Relaxed structures: TaMoC2

Films of TaMoC2 with (11-20) faces were cut to different thicknesses. Each has the bulk's composition, and bare surfaces. The in-plane lattice was held at the bulk's, and all atoms relaxed.

The (11-20) surface of TaMoC2 (P-6m2), 4.4 Å film, relaxed in r2SCAN (VASP):
12
Lattice="5.6968 0 0 0 5.1568 0 0 0 15.9509" pbc="T T F"
Ta 2.848 2.419 6.582
Mo 0 2.491 6.606
C 1.36 0.977 6.664
C 4.337 0.977 6.664
Ta 2.848 0.044 7.975
C 1.394 3.448 7.975
C 4.303 3.448 7.975
Mo 0 5.115 7.975
C 1.36 0.977 9.287
C 4.337 0.977 9.287
Mo 0 2.491 9.345
Ta 2.848 2.419 9.369

The (11-20) surface of TaMoC2 (P-6m2), 5.9 Å film, relaxed in r2SCAN (VASP):
16
Lattice="5.6968 0 0 0 5.1568 0 0 0 17.4264" pbc="T T F"
Ta 2.848 2.434 6.542
Mo 0 2.424 6.627
C 1.391 0.998 6.717
C 4.306 0.998 6.717
C 1.388 3.447 7.918
C 4.309 3.447 7.918
Ta 2.848 0.005 7.967
Mo 0 5.156 8
Mo 0 2.578 9.426
C 1.388 0.868 9.508
C 4.309 0.868 9.508
Ta 2.848 2.583 9.459
C 1.391 3.576 10.71
C 4.306 3.576 10.71
Mo 0 5.002 10.8
Ta 2.848 5.013 10.884

The (11-20) surface of TaMoC2 (P-6m2), 7.4 Å film, relaxed in r2SCAN (VASP):
20
Lattice="5.6968 0 0 0 5.1568 0 0 0 18.9019" pbc="T T F"
Ta 2.848 2.421 6.555
Mo 0 2.451 6.6
C 1.37 0.997 6.705
C 4.327 0.997 6.705
C 1.385 3.442 7.927
C 4.312 3.442 7.927
Ta 2.848 0.023 7.951
Mo 0 5.142 8.001
C 1.38 0.85 9.451
C 4.317 0.85 9.451
Mo 0 2.586 9.451
Ta 2.848 2.578 9.451
Mo 0 5.142 10.901
Ta 2.848 0.023 10.95
C 1.385 3.442 10.975
C 4.312 3.442 10.975
C 1.37 0.997 12.197
C 4.327 0.997 12.197
Ta 2.848 2.421 12.346
Mo 0 2.451 12.301

The (11-20) surface of TaMoC2 (P-6m2), 8.9 Å film, relaxed in r2SCAN (VASP):
24
Lattice="5.6968 0 0 0 5.1568 0 0 0 20.3773" pbc="T T F"
Ta 2.848 2.421 6.543
Mo 0 2.424 6.577
C 1.381 0.995 6.72
C 4.316 0.995 6.72
Ta 2.848 0.006 7.949
C 1.378 3.442 7.888
C 4.319 3.442 7.888
Mo 0 0.001 7.989
Mo 0 2.58 9.447
C 1.37 0.86 9.455
C 4.327 0.86 9.455
Ta 2.848 2.602 9.455
Mo 0 0.001 10.931
Ta 2.848 0.024 10.922
C 1.37 3.438 10.922
C 4.327 3.438 10.922
Mo 0 2.579 12.388
Ta 2.848 2.585 12.428
C 1.378 0.864 12.489
C 4.319 0.864 12.489
C 1.381 3.573 13.657
C 4.316 3.573 13.657
Mo 0 5.002 13.8
Ta 2.848 4.999 13.835
